Monoclinic Li3Cr3VO8 from first principles

The starting structure is Materials Project mp-764983.

VASP relaxed the atoms and the lattice in PBE+U, with PBE PAW potentials (Li_sv, O, V_pv, Cr_pv), a 520 eV cutoff, Gaussian smearing of 0.05 eV, U = 3.25 eV on V d, U = 3.7 eV on Cr d and 5×5×5 k-points along the computed cell's own vectors. r2SCAN was run once at that geometry, with no U, from the same starting spins. Its potential for Cr has the 3p shell in the core. The spins are collinear and spin–orbit coupling is left out, so no moment has an orbital part. An atom's moment is the part within a sphere round it, so the atoms' moments needn't add up to the cell's. In a test, such moments on V to Ni lay typically 0.2 to 0.4 μB from measured ordered moments. In a test, a search of spin orders like the one below ended with antiparallel spins for three in four known antiferromagnets, and with parallel ones for seven in eight ferromagnets.

Computing times, on virtual CPUs of a shared Intel Xeon server
Method | k-points | Work | Runs | Total CPU time
PBE+U (VASP) | 5×5×5 | 1 cell of 15 atoms, relaxed | 11 | 6.1 h
r2SCAN (VASP) | 5×5×5 | 1 cell of 15 atoms, fixed geometry | 1 | 32 min
A total includes any relaxation, mostly from another method's geometry, and further runs for band edges, spin states, other properties or references, whose cells and meshes can differ.

The PBE+U formation energy is against the pure elements, each relaxed by the same method but with no U on V or Cr. It includes the fitted corrections of Wang et al. (2021) that the Materials Project uses: −0.687 eV for each O, −1.700 eV for each V and −1.999 eV for each Cr. In a test on known compounds, such values lay typically 0.05 eV per atom from measured enthalpies, and over 0.18 in one case of ten. It doesn't show whether the crystal is stable against other compounds.

Property | Method and value
Net spin moment of the 15-atom cell | PBE+U gives 2.00 μB, r2SCAN gives 2.00 μB
Formation energy | PBE+U gives −2.401 eV/atom
Volume | PBE+U gives 9.85 Å³ per atom

In PBE+U the state given has antiparallel spins that don't cancel, and a gap at the computed k-points. Its spins started with sizes of 3 μB on V and 4 μB on Cr. The crystal was first relaxed from a start with parallel spins, and two other patterns of signs were then tried at that geometry. The lower lay 18 meV per atom of Cr or V below the first state, so it was relaxed in its turn and is the one given. The first had parallel spins, with a net moment of 10.00 μB for this cell. An order that wasn't tried may lie lower. The relaxation kept the symmetry of the atoms and their starting spins. Any distortions of under 0.02 Å were then averaged out. The crystal started in the space group C2 and ended in C2/m. That change may belong to this one state at 0 K, and need not be seen in a sample.

The crystal is monoclinic, C2/m (No. 12), with a = 10.207 Å, b = 5.978 Å, c = 5.961 Å, β = 125.7°. These and the sites are of the conventional cell, and the computed one has 15 atoms.

Element | Site | Position | Spin moment in PBE+U (μB) | Spin moment in r2SCAN (μB)
Li | 2c | 0, 0, 1/2 | 0.00 | 0.00
Li | 4f | 1/4, 1/4, 1/2 | 0.00 | 0.00
O | 4i | 0.7447, 0, 0.2259 | 0.00 | 0.01
O | 8j | 0.4943, 0.2242, 0.2519 | 0.00 | 0.00
O | 4i | 0.2676, 0, 0.2506 | 0.00 | 0.03
V | 2d | 0, 1/2, 1/2 | −0.98 | −0.95
Cr | 4e | 1/4, 1/4, 0 | 2.92 | 2.84
Cr | 2b | 0, 1/2, 0 | −2.92 | −2.84